Computed properties of MoWS6 (P4/n)

MoWS6 was modelled from WO3 (P4/ncc) by replacing 50% of the W by Mo in an ordered pattern, then replacing O by S.

We optimised the atoms and lattice with plane-wave HSE06 in our DFT code, keeping the symmetry. For comparison we relaxed it with r2SCAN (our DFT code) and PBEsol (our DFT code).

Computing times, on virtual CPUs of a shared AMD EPYC server
Method | k-points | One run
HSE06 (our DFT code) | 4×4×3 | 69 s on 4 CPUs
PBEsol (our DFT code) | 4×4×3 | 33 s on 1 CPU
r2SCAN (our DFT code) | 4×4×3 | 53 s on 1 CPU
r2SCAN (our DFT code, second run) | 4×4×3 | 33 s on 1 CPU
DD-r2SCANH (our DFT code) | 3×3×2 | 60 s on 2 CPUs
One run is the wall time to compute the 16-atom cell from scratch, at fixed geometry with those k-points, plus any analysis of its bands, orbitals and charges, which differs between methods. One run of DD-r2SCANH (our DFT code) leaves out the run for its permittivity.

The cell's proportions changed by 29% as it relaxed. Spin-orbit coupling is left out of the properties listed below, though the crystal holds W. The formation energy's elemental references include the S8 molecule.

The crystal is tetragonal (P4/n). Its primitive cell in extended XYZ format, in Å:
16
Lattice="5.7579 0 0 0 5.7579 0 0 0 12.903" pbc="T T T"
S 2.879 0 5.976
S 0 2.879 6.927
S 0 2.879 0.47
S 2.879 0 12.433
S 0.769 4.98 3.235
S 2.11 3.657 9.668
S 3.657 3.648 3.235
S 4.98 4.989 9.668
S 4.989 0.778 3.235
S 3.648 2.101 9.668
S 2.101 2.11 3.235
S 0.778 0.769 9.668
Mo 2.879 0 3.9
Mo 0 2.879 9.003
W 0 2.879 2.566
W 2.879 0 10.337

Band gap (eV): HSE06 gives 1.89, r2SCAN gives 1.18, PBEsol gives 0.92
Formation energy (eV/atom): HSE06 gives −0.373, r2SCAN gives −0.457, PBEsol gives −0.377
Volume per atom (Å³): HSE06 gives 26.74, r2SCAN gives 25.09, PBEsol gives 23.87
Bulk modulus (GPa): PBEsol gives 30

In HSE06 the gap is direct. BLYP in the program VASP has no result, as its relaxation didn't settle in 14 steps. The machine-learned potential PET-MAD-S 1.6 has no result, as it relaxes the crystal to another structure.

At 0 K, HSE06 finds no imaginary vibration at the zone centre.